Relaxed structures: Y2CuAl3

Films of Y2CuAl3 with (10-10) faces were cut to different thicknesses. Each has the bulk's composition, and bare surfaces. Indices refer to the conventional cell of the ordered crystal (P63/mmc). The in-plane lattice was held at the bulk's, and all atoms relaxed.

Y2CuAl3 (P63/mmc), relaxed in PBEsol:
{"group": "P6_3/mmc", "cell": {"a": 5.51, "c": 8.584}, "sites": [["Al", "6h", 0.167, 0.334, 0.75], ["Cu", "2a", 0, 0, 0], ["Y", "4f", "1/3", "2/3", 0.068]]}

Y2CuAl3 (P63/mmc), relaxed in r2SCAN+D3(BJ)-ATM:
{"group": "P6_3/mmc", "cell": {"a": 5.519, "c": 8.633}, "sites": [["Al", "6h", 0.1668, 0.3337, 0.75], ["Cu", "2a", 0, 0, 0], ["Y", "4f", "1/3", "2/3", 0.0684]]}

The (10-10) surface of Y2CuAl3 (P63/mmc), 4.8 Å film, relaxed in r2SCAN:
12
Lattice="5.542 0 0 0 8.6715 0 0 0 16.1865" pbc="T T F"
Al 2.771 2.168 6.29
Y 0 0.403 6.38
Y 0 3.932 6.38
Al 1.388 6.504 7.585
Al 4.154 6.504 7.585
Cu 2.771 0 8.093
Cu 2.771 4.336 8.093
Al 1.388 2.168 8.601
Al 4.154 2.168 8.601
Y 0 4.739 9.807
Y 0 8.268 9.807
Al 2.771 6.504 9.897

The (10-10) surface of Y2CuAl3 (P63/mmc), 4.8 Å film, relaxed in PBEsol:
12
Lattice="5.5101 0 0 0 8.5841 0 0 0 16.1865" pbc="T T F"
Al 2.755 2.146 6.308
Y 0 0.415 6.409
Y 0 3.877 6.409
Al 1.381 6.438 7.568
Al 4.129 6.438 7.568
Cu 2.755 0 8.093
Cu 2.755 4.292 8.093
Al 1.381 2.146 8.618
Al 4.129 2.146 8.618
Y 0 4.707 9.777
Y 0 8.169 9.777
Al 2.755 6.438 9.879

The (10-10) surface of Y2CuAl3 (P63/mmc), 4.8 Å film, relaxed in r2SCAN+D3(BJ)-ATM:
12
Lattice="5.5192 0 0 0 8.6322 0 0 0 16.1865" pbc="T T F"
Al 2.76 2.158 6.287
Y 0 0.397 6.374
Y 0 3.919 6.374
Al 1.381 6.474 7.587
Al 4.138 6.474 7.587
Cu 2.76 0 8.093
Cu 2.76 4.316 8.093
Al 1.381 2.158 8.6
Al 4.138 2.158 8.6
Y 0 4.713 9.813
Y 0 8.235 9.813
Al 2.76 6.474 9.899

The (10-10) surface of Y2CuAl3 (P63/mmc), 9.5 Å film, relaxed in r2SCAN:
24
Lattice="5.542 0 0 0 8.6715 0 0 0 20.9585" pbc="T T F"
Y 0 0.487 6.433
Al 2.771 2.168 6.419
Y 0 3.849 6.433
Al 1.367 6.504 7.379
Al 4.175 6.504 7.379
Cu 2.771 4.366 8.068
Cu 2.771 8.641 8.068
Al 1.377 2.168 8.767
Al 4.165 2.168 8.767
Y 0 4.921 9.717
Al 2.771 6.504 9.738
Y 0 8.086 9.717
Y 2.771 0.585 11.242
Al 0 2.168 11.22
Y 2.771 3.751 11.242
Al 1.394 6.504 12.191
Al 4.148 6.504 12.191
Cu 0 0.03 12.89
Cu 0 4.306 12.89
Al 1.404 2.168 13.579
Al 4.138 2.168 13.579
Y 2.771 4.823 14.526
Al 0 6.504 14.539
Y 2.771 8.184 14.526

The (10-10) surface of Y2CuAl3 (P63/mmc), 9.5 Å film, relaxed in PBEsol:
24
Lattice="5.5101 0 0 0 8.5841 0 0 0 20.9585" pbc="T T F"
Al 2.755 2.146 6.444
Y 0 0.496 6.474
Y 0 3.796 6.474
Al 1.362 6.438 7.384
Al 4.148 6.438 7.384
Cu 2.755 4.318 8.082
Cu 2.755 8.559 8.082
Al 1.369 2.146 8.789
Al 4.141 2.146 8.789
Y 0 4.877 9.723
Al 2.755 6.438 9.74
Y 0 8 9.723
Y 2.755 0.584 11.236
Al 0 2.146 11.218
Y 2.755 3.708 11.236
Al 1.386 6.438 12.169
Al 4.124 6.438 12.169
Cu 0 0.026 12.876
Cu 0 4.267 12.876
Al 1.393 2.146 13.575
Al 4.117 2.146 13.575
Y 2.755 4.788 14.484
Al 0 6.438 14.514
Y 2.755 8.088 14.484

The (10-10) surface of Y2CuAl3 (P63/mmc), 9.5 Å film, relaxed in r2SCAN+D3(BJ)-ATM:
24
Lattice="5.5192 0 0 0 8.6322 0 0 0 20.9585" pbc="T T F"
Y 0 0.482 6.437
Al 2.76 2.158 6.427
Y 0 3.834 6.437
Al 1.363 6.474 7.386
Al 4.156 6.474 7.386
Cu 2.76 4.345 8.079
Cu 2.76 8.603 8.079
Al 1.371 2.158 8.772
Al 4.148 2.158 8.772
Y 0 4.9 9.72
Al 2.76 6.474 9.742
Y 0 8.049 9.72
Y 2.76 0.583 11.238
Al 0 2.158 11.216
Y 2.76 3.733 11.238
Al 1.389 6.474 12.187
Al 4.131 6.474 12.187
Cu 0 0.029 12.88
Cu 0 4.287 12.88
Al 1.396 2.158 13.573
Al 4.123 2.158 13.573
Y 2.76 4.798 14.521
Al 0 6.474 14.531
Y 2.76 8.15 14.521

The (10-10) surface of Y2CuAl3 (P63/mmc), 14.3 Å film, relaxed in r2SCAN:
36
Lattice="5.542 0 0 0 8.6715 0 0 0 25.7305" pbc="T T F"
Y 0 0.482 6.406
Al 2.771 2.168 6.405
Y 0 3.853 6.406
Al 1.364 6.504 7.362
Al 4.178 6.504 7.362
Cu 2.771 4.366 8.054
Cu 2.771 8.641 8.054
Al 1.385 2.168 8.759
Al 4.157 2.168 8.759
Y 0 4.889 9.702
Al 2.771 6.504 9.711
Y 0 8.118 9.702
Al 0 2.168 11.246
Y 2.771 0.608 11.269
Y 2.771 3.728 11.269
Al 1.393 6.504 12.08
Al 4.148 6.504 12.08
Cu 0 0 12.865
Cu 0 4.336 12.865
Al 1.393 2.168 13.65
Al 4.148 2.168 13.65
Y 2.771 4.943 14.461
Al 0 6.504 14.485
Y 2.771 8.064 14.461
Y 0 0.553 16.028
Al 2.771 2.168 16.02
Y 0 3.783 16.028
Al 1.385 6.504 16.971
Al 4.157 6.504 16.971
Cu 2.771 0.03 17.677
Cu 2.771 4.305 17.677
Al 1.364 2.168 18.369
Al 4.178 2.168 18.369
Y 0 4.818 19.324
Al 2.771 6.504 19.326
Y 0 8.189 19.324

The (10-10) surface of Y2CuAl3 (P63/mmc), 14.3 Å film, relaxed in PBEsol:
36
Lattice="5.5101 0 0 0 8.5841 0 0 0 25.7305" pbc="T T F"
Al 2.755 2.146 6.441
Y 0 0.493 6.455
Y 0 3.799 6.455
Al 1.359 6.438 7.382
Al 4.151 6.438 7.382
Cu 2.755 4.317 8.085
Cu 2.755 8.559 8.085
Al 1.376 2.146 8.79
Al 4.134 2.146 8.79
Y 0 4.843 9.718
Al 2.755 6.438 9.728
Y 0 8.033 9.718
Y 2.755 0.601 11.28
Al 0 2.146 11.258
Y 2.755 3.691 11.28
Al 1.385 6.438 12.081
Al 4.125 6.438 12.081
Cu 0 0 12.865
Cu 0 4.292 12.865
Al 1.385 2.146 13.649
Al 4.125 2.146 13.649
Y 2.755 4.893 14.451
Al 0 6.438 14.473
Y 2.755 7.983 14.451
Y 0 0.551 16.012
Al 2.755 2.146 16.002
Y 0 3.741 16.012
Al 1.376 6.438 16.94
Al 4.134 6.438 16.94
Cu 2.755 0.025 17.646
Cu 2.755 4.267 17.646
Al 1.359 2.146 18.349
Al 4.151 2.146 18.349
Y 0 4.785 19.276
Al 2.755 6.438 19.289
Y 0 8.091 19.276

The (10-10) surface of Y2CuAl3 (P63/mmc), 14.3 Å film, relaxed in r2SCAN+D3(BJ)-ATM:
36
Lattice="5.5192 0 0 0 8.6322 0 0 0 25.7305" pbc="T T F"
Y 0 0.478 6.42
Al 2.76 2.158 6.423
Y 0 3.838 6.42
Al 1.36 6.474 7.377
Al 4.159 6.474 7.377
Cu 2.76 4.345 8.074
Cu 2.76 8.603 8.074
Al 1.378 2.158 8.774
Al 4.141 2.158 8.774
Y 0 4.868 9.714
Al 2.76 6.474 9.722
Y 0 8.081 9.714
Al 0 2.158 11.25
Y 2.76 0.605 11.274
Y 2.76 3.711 11.274
Al 1.387 6.474 12.084
Al 4.132 6.474 12.084
Cu 0 0 12.865
Cu 0 4.316 12.865
Al 1.387 2.158 13.647
Al 4.132 2.158 13.647
Y 2.76 4.921 14.456
Al 0 6.474 14.481
Y 2.76 8.027 14.456
Y 0 0.552 16.017
Al 2.76 2.158 16.008
Y 0 3.764 16.017
Al 1.378 6.474 16.956
Al 4.141 6.474 16.956
Cu 2.76 0.029 17.657
Cu 2.76 4.287 17.657
Al 1.36 2.158 18.354
Al 4.159 2.158 18.354
Y 0 4.794 19.311
Al 2.76 6.474 19.307
Y 0 8.154 19.311
